Tetragonal PbHg4S3Se2 from first principles

PbHg4S3Se2 was modelled from PbCd4S3Se2 (I4mm; itself made from CdS by substitution) by replacing Cd by Hg.

We optimised the atoms and lattice with plane-wave r2SCAN in VASP, keeping the symmetry. We then ran the hybrid HSE06 (VASP) on the result. For comparison we relaxed it with PBEsol (VASP).

Computing times, on virtual CPUs of a shared Intel Xeon server
Method | k-points | One run
r2SCAN (VASP) | 7×7×7 | 3.9 min on 4 CPUs
PBEsol (VASP) | 7×7×7 | 3.1 min on 1 CPU
LAK (VASP) | 7×7×7 | 8 min on 2 CPUs
r2SCAN-L (VASP) | 7×7×7 | 2.3 min on 4 CPUs
HSEsol (VASP) | 4×4×4 | 18 min on 16 CPUs
HSE06 (VASP) | 8×8×8 | 2 h on 16 CPUs
One run is the wall time to compute the 10-atom cell from scratch, at fixed geometry with those k-points, plus any analysis of its bands, orbitals and charges, which differs between methods. HSE06 (VASP) takes its exact exchange from every second k-point along each axis.

A machine-learned potential finds that this structure, once disturbed, distorts and gains at least 96 meV per atom. The formation energy's elemental references include the S8 molecule. HSE06 tends to make a metal's bands too wide and its moments too large, so a GGA is often nearer to measurement. The density of states is a broadened average over interpolated bands, and can be 20% or more from the value at the Fermi level itself.

The crystal is tetragonal (I4mm). Its primitive cell in extended XYZ format, in Å:
10
Lattice="0 -4.114 0 -4.114 0 0 2.057 -2.057 -13.8927" pbc="T T T"
S -2.057 -2.057 -11.298
S 0 -4.114 -2.616
S -2.057 -2.057 -0.01
Se 0 -4.114 -8.46
Se -2.057 -2.057 -5.405
Hg 0 -4.114 -0.026
Hg 0 -4.114 -11.287
Hg 0 -4.114 -5.356
Hg -2.057 -2.057 -2.638
Pb -2.057 -2.057 -8.473

Method | Formation energy (eV/atom) | Volume per atom (Å³) | Density of states at E_F (states/eV per atom)
r2SCAN | −0.156 | 23.51 | 0.28
HSE06 | n/a | n/a | 0.16
PBEsol | −0.128 | 22.60 | 0.36

It has no band gap in r2SCAN, and the states at the Fermi level are mainly S p and Se p. It has none in HSE06 either.

At 0 K, the machine-learned potential PET-OMAD-S finds it unstable, with imaginary vibration in a supercell of 40 atoms (down to 106i cm⁻¹).